Relaxed structures: SnCu

Films of SnCu with (10-10) faces were cut to different thicknesses. Each has the bulk's composition, and bare surfaces. The in-plane lattice was held at the bulk's, and all atoms relaxed.

SnCu (P63/mmc), relaxed in LDA (Quantum ESPRESSO):
{"group": "P6_3/mmc", "cell": {"a": 4.07, "c": 4.925}, "sites": [["Cu", "2a", 0, 0, 0], ["Sn", "2c", "1/3", "2/3", 0.25]]}

The (10-10) surface of SnCu (P63/mmc), 3.5 Å film, relaxed in LDA (Quantum ESPRESSO):
4
Lattice="4.0689 0 0 0 4.9265 0 0 0 15.3536" pbc="T T F"
Sn 0 1.232 6.77
Cu 2.034 0 7.677
Cu 2.034 2.463 7.677
Sn 0 3.695 8.583

The (10-10) surface of SnCu (P63/mmc), 7.1 Å film, relaxed in LDA (Quantum ESPRESSO):
8
Lattice="4.0689 0 0 0 4.9265 0 0 0 18.8839" pbc="T T F"
Sn 0 1.232 6.774
Cu 2.034 0.01 7.765
Cu 2.034 2.453 7.765
Sn 0 3.695 8.728
Sn 2.034 1.232 10.156
Cu 0 2.474 11.119
Cu 0 4.916 11.119
Sn 2.034 3.695 12.11

The (10-10) surface of SnCu (P63/mmc), 10.6 Å film, relaxed in LDA (Quantum ESPRESSO):
12
Lattice="4.0689 0 0 0 4.9265 0 0 0 22.4142" pbc="T T F"
Sn 0 1.232 6.709
Cu 2.034 0.002 7.745
Cu 2.034 2.461 7.745
Sn 0 3.695 8.784
Sn 2.034 1.232 10.074
Cu 0 0 11.207
Cu 0 2.463 11.207
Sn 2.034 3.695 12.34
Sn 0 1.232 13.63
Cu 2.034 2.465 14.669
Cu 2.034 4.925 14.669
Sn 0 3.695 15.706

The (10-10) surface of SnCu (P63/mmc), 14.1 Å film, relaxed in LDA (Quantum ESPRESSO):
16
Lattice="4.0689 0 0 0 4.9265 0 0 0 25.9446" pbc="T T F"
Sn 0 1.232 6.675
Cu 2.034 2.465 7.729
Cu 2.034 4.925 7.729
Sn 0 3.695 8.782
Sn 2.034 1.232 10.061
Cu 0 2.474 11.202
Cu 0 4.916 11.202
Sn 2.034 3.695 12.397
Sn 0 1.232 13.548
Cu 2.034 0.01 14.743
Cu 2.034 2.453 14.743
Sn 0 3.695 15.883
Sn 2.034 1.232 17.163
Cu 0 0.001 18.216
Cu 0 2.462 18.216
Sn 2.034 3.695 19.27
